Crystal record: Zr2Au3In2 (R-3m)

This crystal was derived from Zr2Ir3In2 (R-3m) by replacing Ir by Au.

Method
r2SCAN: meta-GGA DFT (our DFT code), gave the structure
HSE06: hybrid DFT (our DFT code), relaxed for itself
PBEsol: plane-wave DFT (our DFT code), relaxed for itself
SevenNet-l3i5: machine-learned potential, relaxed for itself

Computing times, on virtual CPUs of a shared AMD EPYC server
Method | k-points | One run
r2SCAN (our DFT code) | 10×10×10 | 1.8 min on 1 CPU
r2SCAN (VASP) | 10×10×10 | not given
PBEsol (our DFT code) | 10×10×10 | 66 s on 1 CPU
r2SCAN+SOC (our DFT code) | 10×10×10 | 85 s on 4 CPUs
HSE06 (our DFT code) | 8×8×8 | 53 s on 12 CPUs
SevenNet-l3i5 | n/a | under 1 s on 1 CPU
One run is the wall time to compute the 7-atom cell from scratch, at fixed geometry with those k-points, plus any analysis of its bands, orbitals and charges, which differs between methods.

A machine-learned potential finds that this structure, once disturbed, distorts and gains at least 30 meV per atom. HSE06 tends to make a metal's bands too wide and its moments too large, so a GGA is often nearer to measurement. The density of states is a broadened average over interpolated bands, and can be 20% or more from the value at the Fermi level itself.

Properties
Property | Method and value
Formation energy (eV/atom) | r2SCAN gives −0.407, HSE06 gives −0.362, PBEsol gives −0.368, SevenNet-l3i5 gives −0.376
Volume per atom (Å³) | r2SCAN gives 21.59, HSE06 gives 21.50, PBEsol gives 21.04, SevenNet-l3i5 gives 22.24
Bulk modulus (GPa) | PBEsol gives 113
Density of states at E_F (states/eV per atom) | r2SCAN gives 0.61, HSE06 gives 0.51, PBEsol gives 0.65
Shear modulus (GPa) | PBEsol gives 17
Debye temperature from elasticity (K) | PBEsol gives 151
Highest phonon at Γ (cm⁻¹) | PBEsol gives 166, SevenNet-l3i5 gives 159

It has no band gap in r2SCAN. It has none in HSE06 either.

Stability
At 0 K, PBEsol finds no imaginary vibration at the zone centre, though SevenNet-l3i5 finds almost no stiffness against one strain.

Structure
data_Zr2Au3In2
_symmetry_space_group_name_H-M 'R-3m'
_symmetry_Int_Tables_number 166
_cell_length_a 4.592
_cell_length_b 4.592
_cell_length_c 24.828
_cell_angle_alpha 90
_cell_angle_beta 90
_cell_angle_gamma 120
loop_
_atom_site_label
_atom_site_fract_x
_atom_site_fract_y
_atom_site_fract_z
Zr1 0 0 0.379
In1 0 0 0.1304
Au1 0 0 0
Au2 0 0 0.246